Monoclinic TaVNbTe6 from first principles

TaVNbTe6 was derived from Ta2NbTe6 (C2/m; itself made from TaTe2 by substitution) by replacing 50% of the Ta by V in an ordered pattern.

Structure relaxed by PBEsol in our DFT code. Also run on that structure: r2SCAN+rVV10 (VASP). Relaxed separately: the machine-learned potential MACE-MPA-0.

Computing times, on virtual CPUs of a shared Intel Xeon (Granite Rapids) server
Method | k-points | One run
PBEsol (our DFT code) | 8×8×4 | 4 min on 2 CPUs
r2SCAN+rVV10 (VASP) | 8×8×4 | not given
MACE-MPA-0 | n/a | under 1 s on 1 CPU
One run is the wall time to compute the 9-atom cell from scratch, at fixed geometry with those k-points, plus any analysis of its bands, orbitals and charges, which differs between methods.

The density of states is a broadened average over interpolated bands, and can be 20% or more from the value at the Fermi level itself.

The crystal is monoclinic (Cm). Its primitive cell in POSCAR format:
TaVNbTe6
1.0
0 -3.5681 0
-7.2581 1.7841 -0.0957
3.4353 0 -8.5906
Nb Te V Ta
1 6 1 1
Direct
0.0014 0.0027 0.0015
0.3483 0.6965 0.9775
0.6518 0.3037 0.0087
0.7092 0.4185 0.6219
0.2982 0.5965 0.3887
0.0011 0.0021 0.3107
0.9903 0.9807 0.6911
0.362 0.7239 0.7106
0.6377 0.2755 0.2893

Method | Formation energy (eV/atom) | Volume per atom (Å³) | Bulk modulus (GPa) | Density of states within 0.4 eV of E_F (states/eV per atom)
PBEsol | −0.411 | 24.85 | n/a | 0.45
MACE-MPA-0 | −0.421 | 27.13 | 33 | n/a
r2SCAN+rVV10 | n/a | n/a | n/a | 0.40

It has no band gap in PBEsol, and the states at the Fermi level are mainly Te p, V d and Nb d.

At 0 K, MACE-MPA-0 finds no imaginary vibration in a supercell of 72 atoms.